Relaxed structures: Cs2SnGeCl6

In Cs2SnGeCl6 at 8 GPa, every Ge atom was replaced by Cd or Pb. Each began in the structure of Cs2SnGeCl6, and the atoms and the lattice relaxed at 8 GPa within its symmetry.

Cs2SnCdCl6 (P4/mmm), at 8 GPa, relaxed in PBEsol (Quantum ESPRESSO):
{"group": "P4/mmm", "cell": {"a": 5.065, "c": 10.05}, "sites": [["Cd", "1a", 0, 0, 0], ["Cl", "2e", 0, 0.5, 0.5], ["Cl", "2f", 0, 0.5, 0], ["Cl", "2g", 0, 0, 0.243], ["Cs", "2h", 0.5, 0.5, 0.2421], ["Sn", "1b", 0, 0, 0.5]]}

Cs2SnPbCl6 (P4/mmm), at 8 GPa, relaxed in PBEsol (Quantum ESPRESSO):
{"group": "P4/mmm", "cell": {"a": 5.206, "c": 10.402}, "sites": [["Cl", "2e", 0, 0.5, 0.5], ["Cl", "2f", 0, 0.5, 0], ["Cl", "2g", 0, 0, 0.2535], ["Cs", "2h", 0.5, 0.5, 0.2516], ["Pb", "1a", 0, 0, 0], ["Sn", "1b", 0, 0, 0.5]]}
